Computed properties of C2HgN2Te2 (C2/m)

C2HgN2Te2 was derived from C2HgN2S2 (C2/m) by replacing S by Te.

HSE06+D3: hybrid DFT (VASP), gave the structure
r2SCAN+D3(BJ): meta-GGA DFT (VASP), relaxed for itself
r2SCAN+D4: meta-GGA DFT (VASP), relaxed for itself

Computing times, on virtual CPUs of a shared AMD EPYC server
Method | k-points | One run
HSE06+D3 (VASP) | 4×4×3 | not given
r2SCAN+D3(BJ) (VASP) | 7×7×4 | not given
r2SCAN+D4 (VASP) | 7×7×4 | not given
TASK (GPAW) | 7×7×4 | 5.4 min on 6 CPUs
DD-PBE0 (VASP) | 4×4×3 | not given
One run is the wall time to compute the 7-atom cell from scratch, at fixed geometry with those k-points, plus any analysis of its bands, orbitals and charges, which differs between methods. One run of DD-PBE0 (VASP) leaves out the run for its permittivity. Semilocal runs correct the energies, forces and stresses of HSE06+D3 (VASP) for a coarse k-mesh, and a single run's time leaves them out.

A machine-learned potential finds that this structure, once disturbed, distorts and gains at least 6 meV per atom. Spin-orbit coupling is left out of the properties listed below, though the crystal holds Hg and Te. The formation energy's elemental references include diamond-cubic C. HSE06+D3 (VASP): In tests on layered crystals, this functional mostly had a layer's own lattice within 1%, but put the layers 2 to 3% too far apart. The HSE06+D3 k-mesh is coarse, which can put its gap about 0.05 eV off.

The crystal is monoclinic, C2/m (No. 12), with a = 11.770 Å, b = 4.434 Å, c = 7.296 Å, β = 97.6°. Its sites are C 4i (0.2784, 0, 0.208); N 4i (0.3641, 0, 0.145); Te 4i (0.1323, 0, 0.327); Hg 2a (0, 0, 0).

Band gap (eV): HSE06+D3 gives 2.05, r2SCAN+D3(BJ) gives 1.31, r2SCAN+D4 gives 1.34
Formation energy (eV/atom): r2SCAN+D3(BJ) gives 0.447, r2SCAN+D4 gives 0.444
Volume per atom (Å³): HSE06+D3 gives 26.96, r2SCAN+D3(BJ) gives 25.10, r2SCAN+D4 gives 25.33
Harmonic-mean electron mass (m_e): HSE06+D3 gives 0.512, r2SCAN+D3(BJ) gives 0.556, r2SCAN+D4 gives 0.559

In HSE06+D3 the gap is indirect; the valence edge is mainly Te p; the conduction edge is mainly Hg s and Te p. Local-orbital LDA in the program SIESTA disagrees on the volume per atom, giving 22.03 Å³. The machine-learned potential SevenNet-l3i5+D3(BJ) has no result, as it relaxes the crystal to another structure.

At 0 K, rev-vdW-DF2 in the program VASP finds it unstable, with imaginary vibration at the zone centre (down to 35i cm⁻¹). In r2SCAN+D3(BJ) it is unstable against its elements.